Na3AgO2 (R-3c)

This crystal was modelled from Na3CuO2 (R-3c) by replacing Cu by Ag.

Structure relaxed by PBE in the program Quantum ESPRESSO. Relaxed separately: the machine-learned potential MACE-MPA-0.

Computing times, on virtual CPUs of a shared server
Method | k-points | One run
PBE (Quantum ESPRESSO) | 5×5×5 | 2.1 min on 4 CPUs
MACE-MPA-0 | n/a | under 1 s on 1 CPU
One run is the wall time to compute the 12-atom cell from scratch, at fixed geometry with those k-points, plus any analysis of its bands, orbitals and charges, which differs between methods.

A machine-learned potential finds that this structure, once disturbed, distorts and gains at least 36 meV per atom.

The crystal is trigonal (R-3c). Its primitive cell in extended XYZ format, in Å:
12
Lattice="3.4392 1.9856 4.8473 -3.4392 1.9856 4.8473 0 -3.9712 4.8473" pbc="T T T"
O 0 0 5.241
O 0 0 12.512
O 0 0 9.301
O 0 0 2.03
Na 2.567 0.476 8.483
Na 1.696 -1.986 6.059
Na 0.872 2.461 6.059
Na -0.872 -2.461 8.483
Na -1.696 1.986 8.483
Na -2.567 -0.476 6.059
Ag 0 0 0
Ag 0 0 7.271

Method | Band gap (eV) | Formation energy (eV/atom) | Volume per atom (Å³) | Harmonic-mean electron mass (m_e)
PBE | 1.83 | −0.946 | 16.55 | 0.679
MACE-MPA-0 | n/a | −1.045 | 16.34 | n/a

In PBE the gap is indirect; the valence edge is mainly O p; the conduction edge is mainly Na s and Ag d.

At 0 K, MACE-MPA-0 finds almost no stiffness against one strain.